Relaxed structures: In2SeS

Sheets with different numbers of (0001) layers were taken from layered In2SeS, stacked as in the bulk. Indices refer to the conventional cell of the ordered crystal (R3m). Each sheet stands free in vacuum, and its atoms and in-plane lattice relaxed.

A sheet of In2SeS (R3m), 4 layers, relaxed in PBE+D3(BJ) (GPAW):
16
Lattice="3.9426 0 0 -1.9713 3.4144 0 0 0 42.7722" pbc="T T F"
Se 1.971 1.138 6.501
In 0 0 7.838
In 0 0 10.624
S 1.971 1.138 11.769
Se 0 2.276 14.676
In 1.971 1.138 16.007
In 1.971 1.138 18.792
S 0 2.276 19.936
Se 0 0 22.835
In 0 2.276 24.165
In 0 2.276 26.95
S 0 0 28.093
Se 1.971 1.138 31
In 0 0 32.332
In 0 0 35.119
S 1.971 1.138 36.269
